Relaxed structures: Na2La2Ti3O10

Hydrostatic pressure was applied to Na2La2Ti3O10. The atoms and the lattice relaxed at each pressure.

Na2La2Ti3O10 (I4/mmm), at 2 GPa, relaxed in PBEsol (VASP):
{"group": "I4/mmm", "cell": {"a": 3.815, "c": 28.274}, "sites": [["La", "4e", 0, 0, 0.425], ["Na", "4e", 0, 0, 0.289], ["O", "4c", 0, 0.5, 0], ["O", "4e", 0, 0, 0.0678], ["O", "4e", 0, 0, 0.2095], ["O", "8g", 0, 0.5, 0.1333], ["Ti", "2a", 0, 0, 0], ["Ti", "4e", 0, 0, 0.148]]}

Na2La2Ti3O10 (I4/mmm), at 4 GPa, relaxed in PBEsol (VASP):
{"group": "I4/mmm", "cell": {"a": 3.801, "c": 28.079}, "sites": [["La", "4e", 0, 0, 0.4248], ["Na", "4e", 0, 0, 0.2894], ["O", "4c", 0, 0.5, 0], ["O", "4e", 0, 0, 0.0681], ["O", "4e", 0, 0, 0.2103], ["O", "8g", 0, 0.5, 0.1338], ["Ti", "2a", 0, 0, 0], ["Ti", "4e", 0, 0, 0.1486]]}

Na2La2Ti3O10 (I4/mmm), at 8 GPa, relaxed in PBEsol (VASP):
{"group": "I4/mmm", "cell": {"a": 3.777, "c": 27.724}, "sites": [["La", "4e", 0, 0, 0.4246], ["Na", "4e", 0, 0, 0.2903], ["O", "4c", 0, 0.5, 0], ["O", "4e", 0, 0, 0.0687], ["O", "4e", 0, 0, 0.2118], ["O", "8g", 0, 0.5, 0.1347], ["Ti", "2a", 0, 0, 0], ["Ti", "4e", 0, 0, 0.1497]]}
